Relaxed structures: Pt2Al3

Films of Pt2Al3 with (11-20) faces were cut to different thicknesses. Each has the bulk's composition, and bare surfaces. The in-plane lattice was held at the bulk's, and all atoms relaxed.

The (11-20) surface of Pt2Al3 (P-3m1), 4.2 Å film, relaxed in r2SCAN (VASP):
10
Lattice="5.1941 0 0 0 7.2862 0 0 0 15.1043" pbc="T T F"
Pt 4.313 1.221 6.508
Pt 0.881 6.065 6.508
Al 1.806 1.155 6.608
Al 0 3.643 6.554
Al 3.388 6.131 6.608
Al 0 0 8.55
Al 3.388 2.488 8.497
Al 1.806 4.798 8.497
Pt 0.881 2.422 8.596
Pt 4.313 4.864 8.596

The (11-20) surface of Pt2Al3 (P-3m1), 4.2 Å film, relaxed in PBEsol (GPAW):
10
Lattice="5.1944 0 0 0 7.2901 0 0 0 15.1043" pbc="T T F"
Pt 4.33 1.213 6.519
Al 0 3.645 6.513
Pt 0.865 6.078 6.519
Al 1.812 1.159 6.59
Al 3.382 6.131 6.59
Al 3.382 2.486 8.514
Al 1.812 4.805 8.514
Al 0 0 8.591
Pt 0.865 2.433 8.586
Pt 4.33 4.858 8.586

The (11-20) surface of Pt2Al3 (P-3m1), 6.3 Å film, relaxed in r2SCAN (VASP):
15
Lattice="5.1941 0 0 0 7.2862 0 0 0 17.2087" pbc="T T F"
Al 0 3.643 6.477
Al 1.834 1.138 6.572
Pt 4.346 1.231 6.601
Pt 0.848 6.055 6.601
Al 3.36 6.148 6.572
Al 0 0 8.604
Al 3.383 2.425 8.604
Pt 0.913 2.478 8.604
Pt 4.281 4.808 8.604
Al 1.811 4.862 8.604
Al 1.834 1.138 10.637
Pt 4.346 1.231 10.608
Pt 0.848 6.055 10.608
Al 3.36 6.148 10.637
Al 0 3.643 10.731

The (11-20) surface of Pt2Al3 (P-3m1), 6.3 Å film, relaxed in PBEsol (GPAW):
15
Lattice="5.1944 0 0 0 7.2901 0 0 0 17.2087" pbc="T T F"
Al 0 3.645 6.46
Al 1.835 1.144 6.561
Pt 4.356 1.229 6.595
Pt 0.838 6.061 6.595
Al 3.359 6.146 6.561
Al 0 0 8.604
Al 3.377 2.425 8.604
Pt 0.898 2.482 8.604
Pt 4.296 4.808 8.604
Al 1.817 4.865 8.604
Al 1.835 1.144 10.647
Pt 4.356 1.229 10.613
Pt 0.838 6.061 10.613
Al 3.359 6.146 10.647
Al 0 3.645 10.749

The (11-20) surface of Pt2Al3 (P-3m1), 8.4 Å film, relaxed in r2SCAN (VASP):
20
Lattice="5.1941 0 0 0 7.2862 0 0 0 19.313" pbc="T T F"
Al 1.827 1.141 6.547
Al 0 3.643 6.492
Al 3.367 6.145 6.547
Pt 4.353 1.24 6.577
Pt 0.841 6.046 6.577
Al 0 0 8.582
Al 3.367 2.422 8.572
Al 1.827 4.864 8.572
Pt 0.895 2.456 8.663
Pt 4.299 4.831 8.663
Al 1.827 1.221 10.741
Pt 4.299 1.188 10.65
Al 0 3.643 10.731
Pt 0.895 6.099 10.65
Al 3.367 6.065 10.741
Pt 0.841 2.403 12.736
Pt 4.353 4.884 12.736
Al 0 0 12.821
Al 3.367 2.502 12.766
Al 1.827 4.784 12.766

The (11-20) surface of Pt2Al3 (P-3m1), 8.4 Å film, relaxed in PBEsol (GPAW):
20
Lattice="5.1944 0 0 0 7.2901 0 0 0 19.313" pbc="T T F"
Al 1.829 1.146 6.534
Al 0 3.645 6.473
Al 3.365 6.144 6.534
Pt 4.364 1.237 6.572
Pt 0.83 6.053 6.572
Al 0 0 8.586
Al 3.363 2.422 8.572
Al 1.831 4.869 8.572
Pt 0.883 2.458 8.658
Pt 4.312 4.832 8.658
Al 1.831 1.223 10.741
Pt 4.312 1.187 10.655
Al 0 3.645 10.727
Pt 0.883 6.103 10.655
Al 3.363 6.067 10.741
Pt 0.83 2.408 12.741
Pt 4.364 4.882 12.741
Al 0 0 12.84
Al 3.365 2.499 12.779
Al 1.829 4.791 12.779
